Relaxed structures: Al2O3

In Al2O3, one Al atom in 24 (6-fold site) was replaced by Sc or Rh. All runs used one cell of 60 atoms, in which the atoms and the lattice relaxed.

Al2O3 (C2/m), relaxed in SG4 (VASP):
{"group": "C2/m", "cell": {"a": 11.79, "b": 2.916, "c": 5.63, "beta": 104.07}, "sites": [["Al", "4i", 0.0909, 0, 0.2965], ["Al", "4i", 0.1581, 0.5, 0.8175], ["O", "4i", 0.0049, 0.5, 0.2434], ["O", "4i", 0.162, 0, 0.6098], ["O", "4i", 0.1731, 0, 0.0657]]}

Sc substituting for Al (6-fold site) in Al2O3 (C2/m), 1 in 24, relaxed in HSE06 (our DFT code):
60
Lattice="4.5832 -4.39 5.4599 -4.5832 -4.39 -5.4599 7.2894 4.39 -5.4695" pbc="T T T"
Al 3.324 0 -9.329
O 3.78 0 -7.626
Al 0.688 -2.911 -7.091
O 1.629 -1.455 -6.801
Al 3.477 -1.461 -6.478
O -0.627 -2.83 -5.874
O 5.314 -1.46 -5.834
O 5.314 1.46 -5.834
O -2.707 -4.39 -5.136
O 3.348 -2.914 -5.111
O 3.326 0 -5.106
Al 5.166 -2.924 -4.48
Al -0.764 -1.427 -4.476
Al 5.158 0 -4.469
Al 5.166 2.924 -4.48
Sc -0.743 -4.39 -4.4
O 7.009 0 -4.153
O 1.243 -4.39 -4.105
O 7.002 -2.913 -4.142
O 1.106 -1.47 -4.142
O 7.002 2.913 -4.142
Al 7.95 -1.458 -3.855
Al 2.026 0 -3.853
Al 7.95 1.458 -3.855
Al 2.091 -2.9 -3.836
O -1.117 -5.999 -3.257
O 4.861 -4.39 -3.338
O -1.117 -2.782 -3.257
O 4.855 -1.465 -3.337
O 4.855 1.465 -3.337
O 2.422 -5.856 -2.123
O 2.422 -2.924 -2.123
O 8.332 -1.454 -2.143
O 2.437 0 -2.142
O 8.332 1.454 -2.143
Al -0.664 -5.881 -1.576
Al 5.268 -4.39 -1.624
Al -0.664 -2.899 -1.576
Al 5.271 -1.479 -1.631
O 0.247 -4.39 -1.368
O 0.278 -7.325 -1.307
O 6.212 -2.935 -1.341
O 0.278 -1.455 -1.307
O 6.176 0 -1.315
Al 2.115 -7.312 -1.004
Al 2.11 -4.39 -1.002
Al 8.06 -2.929 -1.018
Al 2.115 -1.468 -1.004
Al 8.049 0 -1.006
O 3.97 -4.39 -0.373
O 3.956 -1.56 -0.415
O 9.906 0 -0.39
O 7.931 -1.476 0.349
O 1.954 -5.833 0.367
O 1.954 -2.947 0.367
Al 3.819 -2.963 0.984
O 5.69 -2.92 1.318
Al 6.674 -1.49 1.624
O 3.538 -4.39 2.129
Al 3.927 -4.39 3.84

Sc substituting for Al (6-fold site) in Al2O3 (C2/m), 1 in 24, relaxed in PBEsol (our DFT code):
60
Lattice="4.5843 -4.4054 5.4753 -4.5843 -4.4054 -5.4753 7.2974 4.4054 -5.4902" pbc="T T T"
Al 3.338 0 -9.359
O 3.8 0 -7.649
Al 0.685 -2.923 -7.114
O 1.634 -1.46 -6.825
Al 3.483 -1.466 -6.501
O -0.623 -2.843 -5.882
O 5.322 -1.464 -5.848
O 5.322 1.464 -5.848
O -2.704 -4.405 -5.157
O 3.35 -2.925 -5.137
O 3.328 0 -5.131
Al 5.171 -2.934 -4.497
Al -0.763 -1.434 -4.492
Al 5.162 0 -4.485
Al 5.171 2.934 -4.497
Sc -0.743 -4.405 -4.4
O 7.009 -2.923 -4.156
O 1.106 -1.476 -4.153
O 7.015 0 -4.169
O 7.009 2.923 -4.156
O 1.241 -4.405 -4.12
Al 7.964 -1.463 -3.87
Al 2.033 0 -3.863
Al 7.964 1.463 -3.87
Al 2.098 -2.91 -3.848
O 4.852 -4.405 -3.355
O 4.845 -1.471 -3.352
O 4.845 1.471 -3.352
O -1.134 -6.017 -3.27
O -1.134 -2.793 -3.27
O 8.354 -1.46 -2.152
O 8.354 1.46 -2.152
O 2.439 -5.876 -2.128
O 2.439 -2.934 -2.128
O 2.456 0 -2.146
Al -0.668 -5.901 -1.582
Al 5.268 -4.405 -1.635
Al -0.668 -2.91 -1.582
Al 5.27 -1.483 -1.639
O 0.251 -4.405 -1.378
O 6.218 -2.945 -1.35
O 0.281 -7.351 -1.315
O 0.281 -1.46 -1.315
O 6.184 0 -1.325
Al 2.121 -7.34 -1.005
Al 2.114 -4.405 -1.007
Al 8.067 -2.939 -1.025
Al 2.121 -1.471 -1.005
Al 8.056 0 -1.013
O 3.974 -4.405 -0.371
O 3.961 -1.562 -0.406
O 9.915 0 -0.389
O 7.934 -1.481 0.338
O 1.955 -5.854 0.36
O 1.955 -2.956 0.36
Al 3.821 -2.971 0.983
O 5.69 -2.93 1.323
Al 6.683 -1.496 1.627
O 3.525 -4.405 2.13
Al 3.924 -4.405 3.847

Sc substituting for Al (6-fold site) in Al2O3 (C2/m), 1 in 24, relaxed in r2SCAN (our DFT code):
60
Lattice="4.5856 -4.3926 5.4657 -4.5856 -4.3926 -5.4657 7.2926 4.3926 -5.4749" pbc="T T T"
Al 3.329 0 -9.339
O 3.787 0 -7.634
Al 0.687 -2.913 -7.097
O 1.632 -1.456 -6.808
Al 3.48 -1.462 -6.486
O -0.627 -2.831 -5.879
O 5.317 -1.46 -5.837
O 5.317 1.46 -5.837
O -2.71 -4.393 -5.145
O 3.348 -2.915 -5.117
O 3.327 0 -5.113
Al 5.168 -2.925 -4.482
Al -0.766 -1.428 -4.481
Al 5.16 0 -4.472
Al 5.168 2.925 -4.482
Sc -0.745 -4.393 -4.395
O 7.011 0 -4.157
O 1.244 -4.393 -4.11
O 7.005 -2.915 -4.145
O 1.104 -1.471 -4.146
O 7.005 2.915 -4.145
Al 7.956 -1.459 -3.859
Al 2.028 0 -3.857
Al 7.956 1.459 -3.859
Al 2.092 -2.901 -3.841
O -1.126 -6.006 -3.257
O 4.859 -4.393 -3.34
O -1.126 -2.779 -3.257
O 4.854 -1.466 -3.338
O 4.854 1.466 -3.338
O 2.427 -5.859 -2.127
O 2.427 -2.926 -2.127
O 8.341 -1.455 -2.147
O 2.443 0 -2.146
O 8.341 1.455 -2.147
Al -0.666 -5.885 -1.577
Al 5.27 -4.393 -1.625
Al -0.666 -2.9 -1.577
Al 5.272 -1.479 -1.631
O 0.248 -4.393 -1.372
O 0.28 -7.33 -1.311
O 6.217 -2.937 -1.342
O 0.28 -1.455 -1.311
O 6.182 0 -1.317
Al 2.118 -7.317 -1.006
Al 2.112 -4.393 -1.005
Al 8.065 -2.93 -1.02
Al 2.118 -1.468 -1.006
Al 8.054 0 -1.008
O 3.972 -4.393 -0.373
O 3.958 -1.562 -0.413
O 9.912 0 -0.388
O 7.934 -1.477 0.348
O 1.954 -5.836 0.365
O 1.954 -2.949 0.365
Al 3.82 -2.965 0.984
O 5.689 -2.922 1.32
Al 6.678 -1.492 1.624
O 3.534 -4.393 2.131
Al 3.927 -4.393 3.843

Sc substituting for Al (6-fold site) in Al2O3 (C2/m), 1 in 24, relaxed in SG4 (VASP):
60
Lattice="4.5757 -4.4012 5.4701 -4.5757 -4.4012 -5.4701 7.2856 4.4012 -5.4866" pbc="T T T"
Al 3.332 0 -9.351
O 3.798 0 -7.644
Al 0.684 -2.92 -7.109
O 1.633 -1.459 -6.822
Al 3.478 -1.465 -6.496
O -0.62 -2.838 -5.876
O 5.314 -1.462 -5.843
O 5.314 1.462 -5.843
O -2.703 -4.401 -5.154
O 3.344 -2.921 -5.135
O 3.322 0 -5.129
Al 5.162 -2.931 -4.494
Al -0.761 -1.432 -4.489
Al 5.153 0 -4.482
Al 5.162 2.931 -4.494
Sc -0.74 -4.401 -4.391
O 6.996 -2.92 -4.152
O 7.002 0 -4.166
O 6.996 2.92 -4.152
O 1.246 -4.401 -4.115
O 1.104 -1.474 -4.148
Al 7.951 -1.461 -3.867
Al 2.031 0 -3.859
Al 7.951 1.461 -3.867
Al 2.099 -2.906 -3.844
O 4.84 -4.401 -3.353
O -1.137 -6.017 -3.265
O -1.137 -2.785 -3.265
O 4.832 -1.469 -3.35
O 4.832 1.469 -3.35
O 8.342 -1.458 -2.151
O 8.342 1.458 -2.151
O 2.439 -5.871 -2.126
O 2.439 -2.931 -2.126
O 2.456 0 -2.144
Al -0.667 -5.897 -1.58
Al 5.258 -4.401 -1.635
Al -0.667 -2.906 -1.58
Al 5.26 -1.482 -1.639
O 0.251 -4.401 -1.38
O 6.209 -2.943 -1.352
O 0.283 -7.345 -1.315
O 0.283 -1.458 -1.315
O 6.174 0 -1.327
Al 2.119 -7.333 -1.004
Al 2.111 -4.401 -1.007
Al 8.054 -2.937 -1.026
Al 2.119 -1.47 -1.004
Al 8.042 0 -1.013
O 3.968 -4.401 -0.37
O 3.955 -1.563 -0.406
O 9.9 0 -0.39
O 7.92 -1.48 0.335
O 1.95 -5.848 0.358
O 1.95 -2.954 0.358
Al 3.814 -2.969 0.981
O 5.68 -2.927 1.322
Al 6.674 -1.496 1.626
O 3.516 -4.401 2.127
Al 3.916 -4.401 3.842

Sc substituting for Al (6-fold site) in Al2O3 (C2/m), 1 in 24, relaxed in r2SCAN+rVV10 (our DFT code):
60
Lattice="4.5715 -4.386 5.4574 -4.5715 -4.386 -5.4574 7.2736 4.386 -5.4694" pbc="T T T"
Al 3.324 0 -9.326
O 3.786 0 -7.625
Al 0.684 -2.909 -7.088
O 1.63 -1.453 -6.801
Al 3.473 -1.46 -6.478
O -0.623 -2.827 -5.867
O 5.305 -1.458 -5.828
O 5.305 1.458 -5.828
O -2.702 -4.386 -5.14
O 3.339 -2.911 -5.115
O 3.317 0 -5.11
Al 5.153 -2.921 -4.478
Al -0.764 -1.426 -4.475
Al 5.145 0 -4.467
Al 5.153 2.921 -4.478
Sc -0.743 -4.386 -4.386
O 6.992 0 -4.152
O 1.242 -4.386 -4.104
O 6.986 -2.91 -4.139
O 1.1 -1.469 -4.138
O 6.986 2.91 -4.139
Al 7.938 -1.457 -3.855
Al 2.025 0 -3.852
Al 7.938 1.457 -3.855
Al 2.091 -2.896 -3.836
O -1.132 -5.998 -3.252
O 4.838 -4.386 -3.337
O -1.132 -2.774 -3.252
O 4.833 -1.464 -3.335
O 4.833 1.464 -3.335
O 2.429 -5.851 -2.125
O 2.429 -2.921 -2.125
O 8.326 -1.453 -2.145
O 2.446 0 -2.143
O 8.326 1.453 -2.145
Al -0.666 -5.876 -1.575
Al 5.252 -4.386 -1.625
Al -0.666 -2.896 -1.575
Al 5.255 -1.477 -1.63
O 0.249 -4.386 -1.375
O 0.281 -7.319 -1.312
O 6.201 -2.933 -1.344
O 0.281 -1.453 -1.312
O 6.166 0 -1.318
Al 2.114 -7.307 -1.005
Al 2.108 -4.386 -1.006
Al 8.045 -2.926 -1.021
Al 2.114 -1.465 -1.005
Al 8.033 0 -1.009
O 3.962 -4.386 -0.37
O 3.949 -1.559 -0.409
O 9.885 0 -0.387
O 7.91 -1.475 0.342
O 1.947 -5.828 0.36
O 1.947 -2.944 0.36
Al 3.807 -2.96 0.982
O 5.671 -2.917 1.319
Al 6.662 -1.49 1.621
O 3.515 -4.386 2.127
Al 3.912 -4.386 3.836

Rh substituting for Al (6-fold site) in Al2O3 (C2/m), 1 in 24, relaxed in HSE06 (our DFT code):
60
Lattice="4.5715 -4.3806 5.4544 -4.5715 -4.3806 -5.4544 7.2703 4.3806 -5.4637" pbc="T T T"
Al 3.341 0 -9.29
O 3.778 0 -7.593
Al 0.699 -2.912 -7.082
O 1.627 -1.454 -6.784
Al 3.473 -1.46 -6.456
O -0.625 -2.835 -5.861
O 5.308 -1.458 -5.828
O 5.308 1.459 -5.828
O -2.69 -4.381 -5.13
O 3.329 -2.912 -5.091
O 3.322 0 -5.09
Rh -0.778 -4.381 -4.526
Al 5.157 -2.919 -4.467
Al -0.766 -1.436 -4.468
Al 5.157 0 -4.465
Al 5.157 2.919 -4.467
O 1.175 -4.381 -4.085
O 6.997 -2.915 -4.131
O 1.092 -1.457 -4.136
O 7 0 -4.136
O 6.997 2.915 -4.131
Al 2.044 -2.902 -3.835
Al 7.939 -1.458 -3.847
Al 2.024 0 -3.844
Al 7.939 1.458 -3.847
O -1.105 -5.936 -3.294
O 4.854 -4.381 -3.327
O -1.105 -2.825 -3.294
O 4.853 -1.46 -3.329
O 4.853 1.46 -3.329
O 2.425 -5.845 -2.127
O 2.425 -2.916 -2.127
O 8.326 -1.454 -2.134
O 2.432 0 -2.134
O 8.326 1.454 -2.134
Al -0.664 -5.844 -1.604
Al 5.256 -4.381 -1.617
Al -0.664 -2.917 -1.604
Al 5.27 -1.469 -1.627
O 0.264 -7.304 -1.322
O 0.261 -4.381 -1.34
O 6.199 -2.927 -1.33
O 0.264 -1.457 -1.322
O 6.175 0 -1.307
Al 2.099 -7.29 -1.01
Al 2.108 -4.381 -1.001
Al 8.045 -2.921 -1.001
Al 2.099 -1.471 -1.01
Al 8.035 0 -0.994
O 3.957 -4.381 -0.372
O 3.946 -1.546 -0.406
O 9.878 0 -0.377
O 1.951 -5.829 0.362
O 1.951 -2.932 0.362
O 7.9 -1.469 0.363
Al 3.806 -2.944 0.987
O 5.663 -2.923 1.318
Al 6.616 -1.479 1.619
O 3.502 -4.381 2.13
Al 3.903 -4.381 3.837

Rh substituting for Al (6-fold site) in Al2O3 (C2/m), 1 in 24, relaxed in PBEsol (our DFT code):
60
Lattice="4.5727 -4.3971 5.4718 -4.5727 -4.3971 -5.4718 7.2765 4.3971 -5.4847" pbc="T T T"
Al 3.356 0 -9.316
O 3.8 0 -7.614
Al 0.698 -2.924 -7.108
O 1.632 -1.459 -6.809
Al 3.48 -1.466 -6.477
O -0.624 -2.842 -5.873
O 5.317 -1.464 -5.841
O 5.317 1.464 -5.841
O -2.695 -4.397 -5.158
O 3.331 -2.923 -5.115
O 3.325 0 -5.114
Rh -0.782 -4.397 -4.543
Al 5.163 -2.93 -4.482
Al -0.767 -1.442 -4.485
Al 5.163 0 -4.481
Al 5.163 2.93 -4.482
O 1.171 -4.397 -4.093
O 7.005 -2.927 -4.144
O 1.09 -1.462 -4.148
O 7.007 0 -4.149
O 7.005 2.927 -4.144
Al 7.953 -1.463 -3.859
Al 2.031 0 -3.855
Al 7.953 1.463 -3.859
Al 2.048 -2.912 -3.847
O -1.129 -5.959 -3.311
O 4.846 -4.397 -3.342
O -1.129 -2.836 -3.311
O 4.845 -1.465 -3.343
O 4.845 1.465 -3.343
O 2.444 -5.867 -2.134
O 2.444 -2.927 -2.134
O 8.347 -1.46 -2.14
O 2.449 0 -2.139
O 8.347 1.46 -2.14
Al -0.67 -5.864 -1.615
Al 5.257 -4.397 -1.626
Al -0.67 -2.93 -1.615
Al 5.271 -1.473 -1.636
O 0.264 -7.331 -1.332
O 0.263 -4.397 -1.35
O 6.205 -2.938 -1.337
O 0.264 -1.463 -1.332
O 6.182 0 -1.312
Al 2.103 -7.318 -1.014
Al 2.111 -4.397 -1.008
Al 8.052 -2.931 -1.005
Al 2.103 -1.476 -1.014
Al 8.042 0 -0.998
O 3.961 -4.397 -0.369
O 3.949 -1.555 -0.401
O 9.887 0 -0.373
O 1.949 -5.85 0.352
O 1.949 -2.944 0.352
O 7.903 -1.474 0.357
Al 3.806 -2.955 0.986
O 5.662 -2.935 1.324
Al 6.621 -1.486 1.625
O 3.485 -4.397 2.132
Al 3.897 -4.397 3.846

Rh substituting for Al (6-fold site) in Al2O3 (C2/m), 1 in 24, relaxed in r2SCAN (our DFT code):
60
Lattice="4.5753 -4.3844 5.4623 -4.5753 -4.3844 -5.4623 7.2742 4.3844 -5.4698" pbc="T T T"
Al 3.344 0 -9.3
O 3.785 0 -7.603
Al 0.698 -2.914 -7.091
O 1.63 -1.454 -6.794
Al 3.477 -1.461 -6.465
O -0.627 -2.827 -5.871
O 5.312 -1.46 -5.832
O 5.312 1.46 -5.832
O -2.701 -4.384 -5.144
O 3.331 -2.914 -5.099
O 3.324 0 -5.097
Rh -0.781 -4.384 -4.529
Al 5.16 -2.922 -4.47
Al -0.768 -1.436 -4.475
Al 5.159 0 -4.468
Al 5.16 2.922 -4.47
O 1.183 -4.384 -4.087
O 7 -2.917 -4.134
O 1.09 -1.458 -4.14
O 7.003 0 -4.139
O 7 2.917 -4.134
Al 7.946 -1.459 -3.85
Al 7.946 1.459 -3.85
Al 2.048 -2.902 -3.84
Al 2.026 0 -3.849
O -1.119 -5.952 -3.293
O 4.853 -4.384 -3.329
O -1.119 -2.817 -3.293
O 4.853 -1.461 -3.33
O 4.853 1.461 -3.33
O 2.43 -5.85 -2.131
O 2.43 -2.918 -2.131
O 8.334 -1.455 -2.136
O 2.438 0 -2.138
O 8.334 1.455 -2.136
Al -0.667 -5.85 -1.605
Al 5.259 -4.384 -1.618
Al -0.667 -2.919 -1.605
Al 5.273 -1.47 -1.628
O 0.265 -7.31 -1.325
O 0.261 -4.384 -1.346
O 6.205 -2.93 -1.331
O 0.265 -1.458 -1.325
O 6.179 0 -1.306
Al 2.101 -7.297 -1.012
Al 2.11 -4.384 -1.005
Al 8.052 -2.923 -1.002
Al 2.101 -1.472 -1.012
Al 8.041 0 -0.994
O 3.96 -4.384 -0.371
O 3.948 -1.557 -0.409
O 9.886 0 -0.374
O 1.95 -5.833 0.359
O 1.95 -2.936 0.359
O 7.906 -1.471 0.364
Al 3.807 -2.948 0.987
O 5.665 -2.926 1.322
Al 6.623 -1.483 1.622
O 3.5 -4.384 2.133
Al 3.904 -4.384 3.842

Rh substituting for Al (6-fold site) in Al2O3 (C2/m), 1 in 24, relaxed in SG4 (VASP):
60
Lattice="4.5629 -4.3923 5.4664 -4.5629 -4.3923 -5.4664 7.2636 4.3923 -5.4815" pbc="T T T"
Al 3.352 0 -9.308
O 3.798 0 -7.608
Al 0.698 -2.921 -7.103
O 1.631 -1.458 -6.805
Al 3.475 -1.464 -6.472
O -0.62 -2.837 -5.868
O 5.309 -1.463 -5.836
O 5.309 1.463 -5.836
O -2.692 -4.392 -5.155
O 3.324 -2.92 -5.113
O 3.319 0 -5.111
Rh -0.78 -4.392 -4.539
Al 5.154 -2.927 -4.48
Al -0.766 -1.44 -4.482
Al 5.153 0 -4.479
Al 5.154 2.927 -4.48
O 1.171 -4.392 -4.088
O 6.991 -2.923 -4.14
O 1.087 -1.46 -4.143
O 6.993 0 -4.145
O 6.991 2.923 -4.14
Al 7.939 -1.462 -3.857
Al 2.029 0 -3.85
Al 7.939 1.462 -3.857
Al 2.047 -2.908 -3.844
O -1.131 -5.954 -3.308
O 4.833 -4.392 -3.341
O -1.131 -2.831 -3.308
O 4.833 -1.464 -3.342
O 4.833 1.464 -3.342
O 2.444 -5.861 -2.132
O 2.444 -2.924 -2.132
O 8.335 -1.458 -2.139
O 2.45 0 -2.137
O 8.335 1.458 -2.139
Al -0.669 -5.858 -1.615
Al 5.246 -4.392 -1.627
Al -0.669 -2.926 -1.615
Al 5.261 -1.471 -1.637
O 0.263 -4.392 -1.351
O 0.265 -7.323 -1.333
O 6.194 -2.935 -1.339
O 0.265 -1.462 -1.333
O 6.171 0 -1.313
Al 2.1 -7.311 -1.013
Al 2.108 -4.392 -1.008
Al 8.038 -2.928 -1.005
Al 2.1 -1.474 -1.013
Al 8.027 0 -0.998
O 3.955 -4.392 -0.368
O 3.943 -1.555 -0.401
O 9.869 0 -0.373
O 1.944 -5.844 0.35
O 1.944 -2.941 0.35
O 7.887 -1.473 0.353
Al 3.797 -2.952 0.984
O 5.65 -2.932 1.324
Al 6.609 -1.485 1.623
O 3.474 -4.392 2.129
Al 3.888 -4.392 3.841

Rh substituting for Al (6-fold site) in Al2O3 (C2/m), 1 in 24, relaxed in r2SCAN+rVV10 (our DFT code):
60
Lattice="4.5611 -4.3779 5.4542 -4.5611 -4.3779 -5.4542 7.2546 4.3779 -5.4641" pbc="T T T"
Al 3.339 0 -9.288
O 3.786 0 -7.594
Al 0.695 -2.91 -7.082
O 1.628 -1.452 -6.787
Al 3.47 -1.459 -6.457
O -0.622 -2.823 -5.86
O 5.3 -1.458 -5.822
O 5.3 1.458 -5.822
O -2.695 -4.378 -5.141
O 3.321 -2.909 -5.096
O 3.314 0 -5.094
Rh -0.78 -4.378 -4.521
Al 5.145 -2.917 -4.465
Al -0.767 -1.434 -4.469
Al 5.144 0 -4.463
Al 5.145 2.917 -4.465
O 1.179 -4.378 -4.078
O 6.981 -2.913 -4.128
O 1.086 -1.456 -4.133
O 6.983 0 -4.133
O 6.981 2.913 -4.128
Al 2.046 -2.897 -3.835
Al 7.927 -1.457 -3.846
Al 2.024 0 -3.843
Al 7.927 1.457 -3.846
O -1.126 -5.943 -3.289
O 4.832 -4.378 -3.326
O -1.126 -2.812 -3.289
O 4.832 -1.459 -3.327
O 4.832 1.459 -3.327
O 2.433 -5.842 -2.129
O 2.433 -2.914 -2.129
O 8.319 -1.452 -2.135
O 2.441 0 -2.135
O 8.319 1.452 -2.135
Al -0.667 -5.841 -1.604
Al 5.242 -4.378 -1.617
Al -0.667 -2.915 -1.604
Al 5.256 -1.468 -1.628
O 0.266 -7.299 -1.326
O 0.262 -4.378 -1.348
O 6.189 -2.926 -1.333
O 0.266 -1.456 -1.326
O 6.163 0 -1.306
Al 2.097 -7.286 -1.012
Al 2.106 -4.378 -1.005
Al 8.031 -2.919 -1.003
Al 2.097 -1.47 -1.012
Al 8.019 0 -0.994
O 3.95 -4.378 -0.368
O 3.939 -1.555 -0.405
O 9.859 0 -0.372
O 1.943 -5.824 0.354
O 1.943 -2.932 0.354
O 7.882 -1.469 0.358
Al 3.794 -2.944 0.985
O 5.647 -2.922 1.321
Al 6.607 -1.481 1.619
O 3.48 -4.378 2.129
Al 3.889 -4.378 3.835
